Relaxed structures: LuTaO4

In LuTaO4, one Lu atom in 4 was replaced by Cr, Pd or Ce. All runs used one cell of 24 atoms, in which the atoms and the lattice relaxed.

LuTaO4 (P2/c), relaxed in PBEsol (our DFT code):
{"group": "P2/c", "cell": {"a": 5.047, "b": 5.379, "c": 5.221, "beta": 96.33}, "sites": [["Lu", "2e", 0, 0.2331, 0.75], ["O", "4g", 0.2473, 0.0786, 0.0947], ["O", "4g", 0.2647, 0.4367, 0.4945], ["Ta", "2f", 0.5, 0.3022, 0.25]]}

LuTaO4 (P2/c), relaxed in AM05 (SIESTA):
{"group": "P2/c", "cell": {"a": 5.055, "b": 5.369, "c": 5.23, "beta": 96.22}, "sites": [["Lu", "2e", 0, 0.2358, 0.75], ["O", "4g", 0.2493, 0.076, 0.0928], ["O", "4g", 0.2637, 0.4393, 0.49], ["Ta", "2f", 0.5, 0.2994, 0.25]]}

Cr substituting for Lu in LuTaO4 (P2/c), 1 in 4, spin-polarized, relaxed in PBEsol (our DFT code):
24
Lattice="4.5128 0 5.266 -4.8823 5.6583 -0.1223 -4.8823 -5.6583 -0.1223" pbc="T T T"
O -3.471 -2.339 0.171
O -3.478 3.449 0.214
O -8.632 0.598 0.319
O -3.785 0.732 0.304
Lu -4.996 -1.086 1.044
Ta -2.534 -3.868 1.225
Ta -2.534 1.828 1.225
Lu -0.071 -1.086 1.405
O -6.2 0.598 1.886
O -1.282 0.732 2.146
O -1.589 3.449 2.236
O -1.596 -2.339 2.279
O -3.752 2.36 2.681
O -3.747 -3.487 2.84
O -3.938 -0.624 2.92
O 0.946 -0.57 3.264
Lu -5.159 1.106 3.735
Ta -2.797 -1.839 3.779
Ta -2.64 3.819 3.814
Cr -0.277 0.888 3.858
O -1.5 -0.57 4.452
O 3.384 -0.624 4.796
O -1.69 2.171 4.753
O -1.684 -3.298 4.912

Pd substituting for Lu in LuTaO4 (P2/c), 1 in 4, spin-polarized, relaxed in PBEsol (our DFT code):
24
Lattice="4.5477 0 5.2566 -4.9355 5.7126 -0.11 -4.9355 -5.7126 -0.11" pbc="T T T"
O -3.515 -2.336 0.174
O -3.526 3.462 0.226
O -3.814 0.732 0.329
O -8.736 0.628 0.35
Lu -5.046 -1.097 1.089
Ta -2.565 -3.897 1.232
Ta -2.565 1.877 1.232
Lu -0.083 -1.097 1.374
O -6.265 0.628 1.893
O -1.316 0.732 2.134
O -1.604 3.462 2.237
O -1.614 -2.336 2.29
O -3.766 2.348 2.714
O -3.761 -3.464 2.804
O -3.997 -0.625 2.959
O 1.011 -0.641 3.182
Lu -5.226 1.128 3.75
Ta -2.847 -1.866 3.783
Ta -2.67 3.847 3.827
Pd -0.291 0.897 3.86
O -1.593 -0.641 4.538
O 3.415 -0.625 4.761
O -1.756 2.249 4.806
O -1.751 -3.365 4.896

Pd substituting for Lu in LuTaO4 (P2/c), 1 in 4, spin-polarized, relaxed in AM05 (SIESTA):
24
Lattice="4.5488 0 5.2222 -4.9707 5.6578 -0.0798 -4.9707 -5.6578 -0.0798" pbc="T T T"
O -3.558 -2.352 0.146
O -3.546 3.41 0.205
O -8.793 0.585 0.391
O -3.836 0.691 0.357
Lu -5.096 -1.159 1.128
Ta -2.591 -3.893 1.246
Ta -2.591 1.837 1.246
Lu -0.085 -1.159 1.363
O -6.33 0.585 1.94
O -1.346 0.691 2.135
O -1.623 -2.352 2.346
O -1.636 3.41 2.287
O -3.831 2.371 2.676
O -3.812 -3.397 2.784
O -4.028 -0.575 2.965
O 1.001 -0.6 3.154
Ta -2.889 -1.816 3.791
Lu -5.287 1.187 3.777
Ta -2.715 3.841 3.843
Pd -0.316 0.9 3.857
O -1.634 -0.6 4.559
O 3.395 -0.575 4.748
O -1.792 2.26 4.85
O -1.773 -3.286 4.958

Ce substituting for Lu in LuTaO4 (P2/c), 1 in 4, spin-polarized, relaxed in PBEsol (our DFT code):
24
Lattice="4.5273 0 5.1972 -5.0918 5.4374 0.0449 -5.0918 -5.4374 0.0449" pbc="T T T"
O -3.715 3.075 0.047
O -6.472 2.44 0.124
O -3.877 0.399 0.619
O -8.991 0.476 0.597
Ta -2.687 -3.767 1.333
Lu -0.162 -1.259 1.272
Ta -2.687 1.669 1.333
Lu -5.212 -1.259 1.394
O -1.497 0.399 2.047
O -6.567 0.476 2.159
O -3.993 -2.997 2.587
O -1.659 3.075 2.619
O -1.614 -2.356 2.677
O -4.005 2.331 2.661
O 0.955 -0.47 3.043
O -4.184 -0.463 3.218
Ce -0.423 1.259 3.932
Ta -2.986 3.769 3.943
Ta -2.952 -1.668 3.965
Lu -5.515 1.266 3.977
O 3.337 -0.463 4.645
O -1.801 -0.47 4.82
O -1.933 -3.107 5.248
O 0.767 -2.356 5.186
